Relaxed structures: WZrS2Se2

Biaxial strain was applied to WZrS2Se2 in the (0001) plane. Positive strain is tensile. The atoms and the rest of the lattice relaxed, so that the only stress is the imposed one.

WZrS2Se2 (P3m1), relaxed in r2SCAN+rVV10 (our DFT code):
{"group": "P3m1", "cell": {"a": 3.422, "c": 12.722}, "sites": [["S", "1b", "1/3", "2/3", 0.8692], ["S", "1c", "2/3", "1/3", 0.3796], ["Se", "1b", "1/3", "2/3", 0.6253], ["Se", "1c", "2/3", "1/3", 0.1159], ["W", "1c", "2/3", "1/3", 0.7541], ["Zr", "1b", "1/3", "2/3", 0.2558]]}

WZrS2Se2 (P3m1), relaxed in BEEF-vdW (VASP):
{"group": "P3m1", "cell": {"a": 3.448, "c": 13.538}, "sites": [["S", "1b", "1/3", "2/3", 0.8627], ["S", "1c", "2/3", "1/3", 0.3727], ["Se", "1b", "1/3", "2/3", 0.6312], ["Se", "1c", "2/3", "1/3", 0.1231], ["W", "1c", "2/3", "1/3", 0.7539], ["Zr", "1b", "1/3", "2/3", 0.2564]]}

WZrS2Se2 (P3m1), relaxed in optB88-vdW (CP2K):
{"group": "P3m1", "cell": {"a": 3.449, "c": 12.803}, "sites": [["S", "1b", "1/3", "2/3", 0.8695], ["S", "1c", "2/3", "1/3", 0.3805], ["Se", "1b", "1/3", "2/3", 0.624], ["Se", "1c", "2/3", "1/3", 0.1154], ["W", "1c", "2/3", "1/3", 0.7542], ["Zr", "1b", "1/3", "2/3", 0.2565]]}

WZrS2Se2 (P3m1), -0.8% biaxial strain in the (0001) plane, relaxed in r2SCAN+rVV10 (our DFT code):
{"group": "P3m1", "cell": {"a": 3.395, "c": 12.761}, "sites": [["S", "1b", "1/3", "2/3", 0.8695], ["S", "1c", "2/3", "1/3", 0.3799], ["Se", "1b", "1/3", "2/3", 0.6251], ["Se", "1c", "2/3", "1/3", 0.1157], ["W", "1c", "2/3", "1/3", 0.7541], ["Zr", "1b", "1/3", "2/3", 0.2558]]}

WZrS2Se2 (P3m1), -0.8% biaxial strain in the (0001) plane, relaxed in rVV10 (our DFT code):
{"group": "P3m1", "cell": {"a": 3.439, "c": 12.746}, "sites": [["S", "1b", "1/3", "2/3", 0.8712], ["S", "1c", "2/3", "1/3", 0.3817], ["Se", "1b", "1/3", "2/3", 0.6224], ["Se", "1c", "2/3", "1/3", 0.1138], ["W", "1c", "2/3", "1/3", 0.7543], ["Zr", "1b", "1/3", "2/3", 0.2566]]}

WZrS2Se2 (P3m1), -0.8% biaxial strain in the (0001) plane, relaxed in BEEF-vdW (VASP):
{"group": "P3m1", "cell": {"a": 3.421, "c": 13.569}, "sites": [["S", "1b", "1/3", "2/3", 0.8633], ["S", "1c", "2/3", "1/3", 0.3728], ["Se", "1b", "1/3", "2/3", 0.6311], ["Se", "1c", "2/3", "1/3", 0.1225], ["W", "1c", "2/3", "1/3", 0.7541], ["Zr", "1b", "1/3", "2/3", 0.2561]]}

WZrS2Se2 (P3m1), +0.8% biaxial strain in the (0001) plane, relaxed in r2SCAN+rVV10 (our DFT code):
{"group": "P3m1", "cell": {"a": 3.45, "c": 12.681}, "sites": [["S", "1b", "1/3", "2/3", 0.869], ["S", "1c", "2/3", "1/3", 0.3793], ["Se", "1b", "1/3", "2/3", 0.6256], ["Se", "1c", "2/3", "1/3", 0.1161], ["W", "1c", "2/3", "1/3", 0.7542], ["Zr", "1b", "1/3", "2/3", 0.2558]]}

WZrS2Se2 (P3m1), +0.8% biaxial strain in the (0001) plane, relaxed in rVV10 (our DFT code):
{"group": "P3m1", "cell": {"a": 3.494, "c": 12.658}, "sites": [["S", "1b", "1/3", "2/3", 0.8707], ["S", "1c", "2/3", "1/3", 0.3811], ["Se", "1b", "1/3", "2/3", 0.6228], ["Se", "1c", "2/3", "1/3", 0.1142], ["W", "1c", "2/3", "1/3", 0.7544], ["Zr", "1b", "1/3", "2/3", 0.2566]]}

WZrS2Se2 (P3m1), +0.8% biaxial strain in the (0001) plane, relaxed in BEEF-vdW (VASP):
{"group": "P3m1", "cell": {"a": 3.476, "c": 13.501}, "sites": [["S", "1b", "1/3", "2/3", 0.8626], ["S", "1c", "2/3", "1/3", 0.3722], ["Se", "1b", "1/3", "2/3", 0.6316], ["Se", "1c", "2/3", "1/3", 0.1233], ["W", "1c", "2/3", "1/3", 0.754], ["Zr", "1b", "1/3", "2/3", 0.2563]]}

WZrS2Se2 (P3m1), +1.6% biaxial strain in the (0001) plane, relaxed in r2SCAN+rVV10 (our DFT code):
{"group": "P3m1", "cell": {"a": 3.477, "c": 12.647}, "sites": [["S", "1b", "1/3", "2/3", 0.8687], ["S", "1c", "2/3", "1/3", 0.379], ["Se", "1b", "1/3", "2/3", 0.6258], ["Se", "1c", "2/3", "1/3", 0.1164], ["W", "1c", "2/3", "1/3", 0.7542], ["Zr", "1b", "1/3", "2/3", 0.2558]]}

WZrS2Se2 (P3m1), +1.6% biaxial strain in the (0001) plane, relaxed in rVV10 (our DFT code):
{"group": "P3m1", "cell": {"a": 3.522, "c": 12.616}, "sites": [["S", "1b", "1/3", "2/3", 0.8706], ["S", "1c", "2/3", "1/3", 0.3807], ["Se", "1b", "1/3", "2/3", 0.6231], ["Se", "1c", "2/3", "1/3", 0.1144], ["W", "1c", "2/3", "1/3", 0.7546], ["Zr", "1b", "1/3", "2/3", 0.2566]]}

WZrS2Se2 (P3m1), +1.6% biaxial strain in the (0001) plane, relaxed in BEEF-vdW (VASP):
{"group": "P3m1", "cell": {"a": 3.504, "c": 13.462}, "sites": [["S", "1b", "1/3", "2/3", 0.8623], ["S", "1c", "2/3", "1/3", 0.372], ["Se", "1b", "1/3", "2/3", 0.6318], ["Se", "1c", "2/3", "1/3", 0.1235], ["W", "1c", "2/3", "1/3", 0.754], ["Zr", "1b", "1/3", "2/3", 0.2563]]}

WZrS2Se2 (P3m1), +1.6% biaxial strain in the (0001) plane, relaxed in optB88-vdW (CP2K):
{"group": "P3m1", "cell": {"a": 3.504, "c": 12.71}, "sites": [["S", "1b", "1/3", "2/3", 0.8691], ["S", "1c", "2/3", "1/3", 0.38], ["Se", "1b", "1/3", "2/3", 0.6243], ["Se", "1c", "2/3", "1/3", 0.1157], ["W", "1c", "2/3", "1/3", 0.7543], ["Zr", "1b", "1/3", "2/3", 0.2565]]}

WZrS2Se2 (P3m1), +1.6% biaxial strain in the (0001) plane, other dimensions held, relaxed in r2SCAN+rVV10 (our DFT code):
{"group": "P3m1", "cell": {"a": 3.477, "c": 12.722}, "sites": [["S", "1b", "1/3", "2/3", 0.868], ["S", "1c", "2/3", "1/3", 0.3783], ["Se", "1b", "1/3", "2/3", 0.6265], ["Se", "1c", "2/3", "1/3", 0.1171], ["W", "1c", "2/3", "1/3", 0.7541], ["Zr", "1b", "1/3", "2/3", 0.2559]]}

WZrS2Se2 (P3m1), +1.6% biaxial strain in the (0001) plane, other dimensions held, relaxed in rVV10 (our DFT code):
{"group": "P3m1", "cell": {"a": 3.522, "c": 12.704}, "sites": [["S", "1b", "1/3", "2/3", 0.8698], ["S", "1c", "2/3", "1/3", 0.38], ["Se", "1b", "1/3", "2/3", 0.6238], ["Se", "1c", "2/3", "1/3", 0.1153], ["W", "1c", "2/3", "1/3", 0.7544], ["Zr", "1b", "1/3", "2/3", 0.2567]]}

WZrS2Se2 (P3m1), +1.6% biaxial strain in the (0001) plane, other dimensions held, relaxed in BEEF-vdW (VASP):
{"group": "P3m1", "cell": {"a": 3.504, "c": 13.537}, "sites": [["S", "1b", "1/3", "2/3", 0.8615], ["S", "1c", "2/3", "1/3", 0.3715], ["Se", "1b", "1/3", "2/3", 0.6322], ["Se", "1c", "2/3", "1/3", 0.1244], ["W", "1c", "2/3", "1/3", 0.7538], ["Zr", "1b", "1/3", "2/3", 0.2565]]}
